Computed properties of Ru4Zn2GaGe (P4/mmm)

The starting structure is a calculated one from the Open Quantum Materials Database.

The geometry is from r2SCAN (500 eV cutoff) under symmetry constraints. Single-point runs followed with the hybrid HSE06. Values from PBEsol follow a separate relaxation.

Computing times, on virtual CPUs of a shared AMD EPYC server
Method | k-points | One run
r2SCAN | 9×9×7 | 49 s on 1 CPU
PBEsol | 9×9×7 | 36 s on 1 CPU
r2SCAN+D3(BJ)-ATM | 9×9×7 | 27 s on 1 CPU
HSE06 | 7×7×6 | 64 s on 6 CPUs
PBEsol+DMFT (w2dynamics) | 10×10×8 | not given
One run is the wall time to compute the 8-atom cell from scratch, at fixed geometry with those k-points, plus any analysis of its bands, orbitals and charges, which differs between methods. DMFT's k-points and times are for primitive cells, which can have fewer atoms, and one run covers its bands and all the iterations of its loop.

The resistivity is only the part that phonons cause in a perfect, ordered crystal, by the Boltzmann equation with harmonic phonons and no thermal expansion. In tests, half of 74 compounds measured 1.1 to 2 times r2SCAN's value, or 1.2 to 2.1 times PBEsol's, in part from their defects. A quarter measured more, carbides often several times as much, and a few about a third less than was computed. The mean over directions is the inverse of the mean conductivity, and is near a polycrystal's value. HSE06 tends to make a metal's bands too wide and its moments too large, so a GGA is often nearer to measurement. The density of states is a broadened average over interpolated bands, and can be 20% or more from the value at the Fermi level itself.

Property | r2SCAN | HSE06 | PBEsol
Formation energy (eV/atom) | −0.138 | n/a | −0.127
Volume per atom (Å³) | 13.38 | n/a | 13.24
Resistivity from phonons at 300 K (mean over directions), in μΩ cm | 14.8 | n/a | 14.3
Bulk modulus (GPa) | n/a | n/a | 227
Density of states at E_F (states/eV per atom) | 1.03 | 0.89 | 1.07

It has no band gap in r2SCAN, and the states at the Fermi level are mainly Ru d. It has none in HSE06 either. Dynamical mean-field theory (PBEsol+DMFT in w2dynamics; U = 4.7 eV and J = 0.62 eV on Ru d) describes the paramagnet at 600 K. Such results depend on U and J. The paramagnet is a Fermi liquid. It has a mass enhancement of 1.3 and no large unscreened d moment.

At 0 K, r2SCAN finds no imaginary vibration in a supercell of 144 atoms.

The crystal is tetragonal (P4/mmm). Its primitive cell in extended XYZ format, in Å:
8
Lattice="4.2286 0 0 0 4.2286 0 0 0 5.9858" pbc="T T T"
Zn 0 0 0
Zn 2.114 2.114 2.993
Ga 0 0 2.993
Ge 2.114 2.114 0
Ru 0 2.114 1.471
Ru 0 2.114 4.514
Ru 2.114 0 1.471
Ru 2.114 0 4.514